Relaxed structures: FeAl

Films of FeAl with (110) faces were cut to different thicknesses. Each has the bulk's composition, and bare surfaces. The in-plane lattice was held at the bulk's, and all atoms relaxed.

The (110) surface of FeAl (Pm-3m), 6.2 Å film, spin-polarized, relaxed in PBEsol:
6
Lattice="2.8453 0 0 0 4.0238 0 0 0 17.1267" pbc="T T F"
Al 0 2.012 6.424
Fe 1.423 0 6.595
Al 0 0 8.563
Fe 1.423 2.012 8.563
Fe 1.423 0 10.532
Al 0 2.012 10.702

The (110) surface of FeAl (Pm-3m), 8.3 Å film, spin-polarized, relaxed in PBEsol:
8
Lattice="2.8453 0 0 0 4.0238 0 0 0 19.19" pbc="T T F"
Al 0 2.012 6.335
Fe 1.423 0 6.728
Fe 1.423 2.012 8.407
Al 0 0 8.729
Al 0 2.012 10.461
Fe 1.423 0 10.783
Fe 1.423 2.012 12.462
Al 0 0 12.855

The (110) surface of FeAl (Pm-3m), 10.3 Å film, spin-polarized, relaxed in PBEsol:
10
Lattice="2.8453 0 0 0 4.0238 0 0 0 21.2533" pbc="T T F"
Al 0 2.012 6.333
Fe 1.423 0 6.726
Fe 1.423 2.012 8.436
Al 0 0 8.714
Fe 1.423 0 10.627
Al 0 2.012 10.627
Al 0 0 12.539
Fe 1.423 2.012 12.817
Fe 1.423 0 14.527
Al 0 2.012 14.92
